Cubic Y12Fe6Pb from first principles

The starting structure is that of Y12Ni6Pb (Im-3), with Ni replaced by Fe.

Method
VASP relaxed the atoms and the lattice in PBE, with PBE PAW potentials (Fe_pv, Y_sv, Pb_d), a 520 eV cutoff, Gaussian smearing of 0.1 eV and 4×4×4 k-points along the computed cell's own vectors. The spins are collinear and spin–orbit coupling is left out, so no moment has an orbital part. An atom's moment is the part within a sphere round it, so the atoms' moments needn't add up to the cell's. In a test, such moments on V to Ni lay typically 0.2 to 0.4 μB from measured ordered moments. In a test, a search of spin orders like the one below ended with antiparallel spins for three in four known antiferromagnets, and with parallel ones for seven in eight ferromagnets.

Computing times, on virtual CPUs of a shared Intel Xeon server
Method | k-points | Work | Runs | Total CPU time
PBE (VASP) | 4×4×4 | 1 cell of 19 atoms, relaxed | 4 | 5.9 h
A total includes any relaxation, mostly from another method's geometry, and further runs for band edges, spin states, other properties or references, whose cells and meshes can differ.

The PBE formation energy is against the pure elements, each relaxed by the same method, and has no fitted corrections. In a test on known compounds, such values lay typically 0.05 eV per atom from measured enthalpies, and over 0.18 in one case of ten. It doesn't show whether the crystal is stable against other compounds.

Results
Property | Method and value
Net spin moment of the 19-atom cell | PBE gives 5.95 μB
Formation energy | PBE gives −0.106 eV/atom
Volume | PBE gives 24.57 Å³ per atom

In PBE the state given has parallel spins, and no gap or one of under 0.1 eV. Its spins started with sizes of 3 μB on Fe. The crystal was first relaxed from a start with parallel spins, and two other patterns of signs were then tried at that geometry. The first state is the one given. The nearest other had antiparallel spins that don't cancel, with a net moment of 2.37 μB for this cell, and lay 33 meV per atom of Fe above it. An order that wasn't tried may lie lower. The relaxation kept the symmetry of the atoms and their starting spins. Any distortions of under 0.02 Å were then averaged out.

Structure
The crystal is cubic (Im-3). Its 19-atom cell in fractional coordinates:
a, b, c = 8.465, 8.465, 8.465 Å; α, β, γ = 109.47°, 109.47°, 109.47°
Fe 0.8923 0.3923 0.5
Fe 0.3923 0.5 0.8923
Fe 0.6077 0.5 0.1077
Fe 0.1077 0.6077 0.5
Fe 0.5 0.8923 0.3923
Fe 0.5 0.1077 0.6077
Y 0.4963 0.1961 0.3002
Y 0.8039 0.3002 0.1041
Y 0.1041 0.8039 0.3002
Y 0.8039 0.6998 0.5037
Y 0.1961 0.3002 0.4963
Y 0.6998 0.5037 0.8039
Y 0.8959 0.1961 0.6998
Y 0.3002 0.1041 0.8039
Y 0.6998 0.8959 0.1961
Y 0.1961 0.6998 0.8959
Y 0.3002 0.4963 0.1961
Y 0.5037 0.8039 0.6998
Pb 0 0 0

Spin moments in μB, in the same order of atoms:
PBE: 1.44 1.44 1.44 1.44 1.44 1.44 −0.16 −0.16 −0.16 −0.16 −0.16 −0.16 −0.16 −0.16 −0.16 −0.16 −0.16 −0.16 0.02